Crystal record: CrRhAu (P4/nmm)

CrRhAu was built from FeRhPd (P4/nmm) by replacing Pd by Au, then replacing Fe by Cr.

The geometry is from PBEsol (VASP, 500 eV cutoff) under symmetry constraints. Single-point runs followed with rMS-RPBEl (VASP). Values from the machine-learned potential MACE-MPA-0 and r2SCAN (VASP) follow a separate relaxation.

Computing times, on virtual CPUs of a shared AMD EPYC server
Method | k-points | One run
PBEsol (VASP) | 13×13×3 | not given
rMS-RPBEl (VASP) | 13×13×3 | not given
r2SCAN (VASP) | 13×13×3 | not given
MACE-MPA-0 | n/a | under 1 s on 1 CPU
PBEsol+DMFT (w2dynamics) | 18×18×4 | 8.8 min on 8 CPUs
One run is the wall time to compute the 6-atom cell from scratch, at fixed geometry with those k-points, plus any analysis of its bands, orbitals and charges, which differs between methods. DMFT's k-points and times are for primitive cells, which can have fewer atoms, and one run covers its bands and all the iterations of its loop.

The properties listed below are for a state without spin. A further run found that under PBEsol a magnetic state lies lower, so the missing moment comes from the set-up and isn't that functional's prediction. Bulk CrRhAu was computed without spin, since parallel spins gain little or nothing in it. At its relaxed geometry under PBEsol, an antiparallel start keeps its moments and ends about 105 meV per magnetic atom lower, so the moment, gap and stability given are not the ground state's. rMS-RPBEl is a regularised meta-GGA “made simple”, meant for molecules on metals. The density of states is a broadened average over interpolated bands, and can be 20% or more from the value at the Fermi level itself.

The crystal is tetragonal (P4/nmm). Its primitive cell in POSCAR format:
CrRhAu
1.0
2.6934 0 0
0 2.6934 0
0 0 11.5692
Cr Rh Au
2 2 2
Direct
0.5 0 0.2283
0 0.5 0.7717
0.5 0 0.9109
0 0.5 0.0891
0.5 0 0.6012
0 0.5 0.3988

Method | Formation energy (eV/atom) | Volume per atom (Å³) | Bulk modulus (GPa) | Density of states at E_F (states/eV per atom)
PBEsol | 0.085 | 13.99 | n/a | 1.07
MACE-MPA-0 | 0.081 | 15.50 | 146 | n/a
rMS-RPBEl | n/a | n/a | n/a | 0.97
r2SCAN | 0.217 | 14.32 | n/a | 1.04

It has no band gap in PBEsol, and the states at the Fermi level are mainly Cr d and Rh d. Dynamical mean-field theory (PBEsol+DMFT in w2dynamics; U = 4.5 eV and J = 0.7 eV on Cr d; U = 4.5 eV and J = 0.67 eV on Rh d) describes the paramagnet at 600 K. Such results depend on U and J. The paramagnet is a metal whose quasiparticles are damped, so its mass enhancement is rough. It has a mass enhancement of 2.9 and unscreened d moments of up to 1.9 μB.

At 0 K, MACE-MPA-0 finds no imaginary vibration in a supercell of 24 atoms. In PBEsol it is unstable against its elements, as long as it has no moment.